Relaxed structures: BaPbCl4

In BaPbCl4, every Pb atom was replaced by Sr or Sn. Each began in the structure of BaPbCl4, and the atoms and the lattice relaxed within its symmetry.

BaPbCl4 (P4/mmm), relaxed in HSE06 (VASP):
{"group": "P4/mmm", "cell": {"a": 5.069, "c": 7.194}, "sites": [["Ba", "1a", 0, 0, 0], ["Cl", "4i", 0, 0.5, 0.26], ["Pb", "1d", 0.5, 0.5, 0.5]]}

BaPbCl4 (P4/mmm), relaxed in PBEsol (GPAW):
{"group": "P4/mmm", "cell": {"a": 4.996, "c": 7.102}, "sites": [["Ba", "1a", 0, 0, 0], ["Cl", "4i", 0, 0.5, 0.2612], ["Pb", "1d", 0.5, 0.5, 0.5]]}

BaPbCl4 (P4/mmm), relaxed in AM05 (ABINIT):
{"group": "P4/mmm", "cell": {"a": 5.051, "c": 7.173}, "sites": [["Ba", "1a", 0, 0, 0], ["Cl", "4i", 0, 0.5, 0.2607], ["Pb", "1d", 0.5, 0.5, 0.5]]}

BaPbCl4 (P4/mmm), relaxed in GAM (VASP):
{"group": "P4/mmm", "cell": {"a": 5.146, "c": 7.288}, "sites": [["Ba", "1a", 0, 0, 0], ["Cl", "4i", 0, 0.5, 0.2578], ["Pb", "1d", 0.5, 0.5, 0.5]]}

BaPbCl4 (P4/mmm), relaxed in SCAN (VASP):
{"group": "P4/mmm", "cell": {"a": 5.046, "c": 7.169}, "sites": [["Ba", "1a", 0, 0, 0], ["Cl", "4i", 0, 0.5, 0.2607], ["Pb", "1d", 0.5, 0.5, 0.5]]}

BaPbCl4 (P4/mmm), relaxed in r2SCANh (VASP):
{"group": "P4/mmm", "cell": {"a": 5.054, "c": 7.178}, "sites": [["Ba", "1a", 0, 0, 0], ["Cl", "4i", 0, 0.5, 0.2606], ["Pb", "1d", 0.5, 0.5, 0.5]]}

BaPbCl4 (P4/mmm), relaxed in LDA (SIESTA):
{"group": "P4/mmm", "cell": {"a": 4.906, "c": 6.982}, "sites": [["Ba", "1a", 0, 0, 0], ["Cl", "4i", 0, 0.5, 0.2606], ["Pb", "1d", 0.5, 0.5, 0.5]]}

BaSrCl4 (P4/mmm), relaxed in HSE06 (VASP):
{"group": "P4/mmm", "cell": {"a": 5.068, "c": 7.207}, "sites": [["Ba", "1a", 0, 0, 0], ["Cl", "4i", 0, 0.5, 0.2599], ["Sr", "1d", 0.5, 0.5, 0.5]]}

BaSrCl4 (P4/mmm), relaxed in AM05 (ABINIT):
{"group": "P4/mmm", "cell": {"a": 5.049, "c": 7.184}, "sites": [["Ba", "1a", 0, 0, 0], ["Cl", "4i", 0, 0.5, 0.2606], ["Sr", "1d", 0.5, 0.5, 0.5]]}

BaSrCl4 (P4/mmm), relaxed in GAM (VASP):
{"group": "P4/mmm", "cell": {"a": 5.113, "c": 7.271}, "sites": [["Ba", "1a", 0, 0, 0], ["Cl", "4i", 0, 0.5, 0.2601], ["Sr", "1d", 0.5, 0.5, 0.5]]}

BaSrCl4 (P4/mmm), relaxed in r2SCANh (VASP):
{"group": "P4/mmm", "cell": {"a": 5.055, "c": 7.19}, "sites": [["Ba", "1a", 0, 0, 0], ["Cl", "4i", 0, 0.5, 0.2604], ["Sr", "1d", 0.5, 0.5, 0.5]]}

BaSrCl4 (P4/mmm), relaxed in LDA (SIESTA):
{"group": "P4/mmm", "cell": {"a": 4.893, "c": 6.977}, "sites": [["Ba", "1a", 0, 0, 0], ["Cl", "4i", 0, 0.5, 0.2616], ["Sr", "1d", 0.5, 0.5, 0.5]]}

BaSnCl4 (P4/mmm), unstable to distortion according to a learned potential, relaxed in PBEsol (GPAW):
{"group": "P4/mmm", "cell": {"a": 4.956, "c": 7.07}, "sites": [["Ba", "1a", 0, 0, 0], ["Cl", "4i", 0, 0.5, 0.2643], ["Sn", "1d", 0.5, 0.5, 0.5]]}

BaSnCl4 (P4/mmm), unstable to distortion according to a learned potential, relaxed in r2SCAN (VASP):
{"group": "P4/mmm", "cell": {"a": 5.02, "c": 7.154}, "sites": [["Ba", "1a", 0, 0, 0], ["Cl", "4i", 0, 0.5, 0.2634], ["Sn", "1d", 0.5, 0.5, 0.5]]}

BaSnCl4 (P4/mmm), unstable to distortion according to a learned potential, relaxed in AM05 (ABINIT):
{"group": "P4/mmm", "cell": {"a": 5.006, "c": 7.132}, "sites": [["Ba", "1a", 0, 0, 0], ["Cl", "4i", 0, 0.5, 0.2648], ["Sn", "1d", 0.5, 0.5, 0.5]]}

BaSnCl4 (P4/mmm), unstable to distortion according to a learned potential, relaxed in GAM (VASP):
{"group": "P4/mmm", "cell": {"a": 5.116, "c": 7.257}, "sites": [["Ba", "1a", 0, 0, 0], ["Cl", "4i", 0, 0.5, 0.2602], ["Sn", "1d", 0.5, 0.5, 0.5]]}

BaSnCl4 (P4/mmm), unstable to distortion according to a learned potential, relaxed in SCAN (VASP):
{"group": "P4/mmm", "cell": {"a": 5.012, "c": 7.14}, "sites": [["Ba", "1a", 0, 0, 0], ["Cl", "4i", 0, 0.5, 0.2632], ["Sn", "1d", 0.5, 0.5, 0.5]]}

BaSnCl4 (P4/mmm), unstable to distortion according to a learned potential, relaxed in r2SCANh (VASP):
{"group": "P4/mmm", "cell": {"a": 5.016, "c": 7.145}, "sites": [["Ba", "1a", 0, 0, 0], ["Cl", "4i", 0, 0.5, 0.2634], ["Sn", "1d", 0.5, 0.5, 0.5]]}

BaSnCl4 (P4/mmm), unstable to distortion according to a learned potential, relaxed in LDA (SIESTA):
{"group": "P4/mmm", "cell": {"a": 4.87, "c": 6.96}, "sites": [["Ba", "1a", 0, 0, 0], ["Cl", "4i", 0, 0.5, 0.2637], ["Sn", "1d", 0.5, 0.5, 0.5]]}
